Orthorhombic Ba4BiSb from first principles

Ba4BiSb was derived from Ba4BiSb (I4mm; itself made from Ba2Bi by substitution) by rearranging the Sb and Bi atoms into a pattern of space group Cmcm.

Method
We optimised the atoms and lattice with plane-wave PBE in VASP, keeping the symmetry. For comparison we relaxed it with the machine-learned potential MACE-MPA-0.

Computing times, on virtual CPUs of a shared server
Method | k-points | One run
PBE (VASP) | 5×5×5 | 2.4 min on 8 CPUs
MACE-MPA-0 | n/a | under 1 s on 1 CPU
One run is the wall time to compute the 12-atom cell from scratch, at fixed geometry with those k-points, plus any analysis of its bands, orbitals and charges, which differs between methods.

The density of states is a broadened average over interpolated bands, and can be 20% or more from the value at the Fermi level itself. The k-mesh alone can make changes of about 3% in the density of states, so its trend here is hardly resolved.

Structure
Orthorhombic, Cmcm (No. 63), with a = 7.547 Å, b = 19.159 Å, c = 7.549 Å
Sb 4c (0, 0.1172, 3/4)
Bi 4c (0, 0.6150, 1/4)
Ba 8d (1/4, 1/4, 0), 4c (0, 0.0686, 1/4), 4c (0, 0.4285, 1/4)

Stability
At 0 K, MACE-MPA-0 finds no imaginary vibration in a supercell of 48 atoms.

Properties
Method | Formation energy (eV/atom) | Volume per atom (Å³) | Bulk modulus (GPa) | Density of states within 0.4 eV of E_F (states/eV per atom)
PBE | −0.815 | 45.48 | n/a | 0.61
MACE-MPA-0 | −0.811 | 44.62 | 22 | n/a

It has no band gap in PBE, and the states at the Fermi level are mainly Ba d.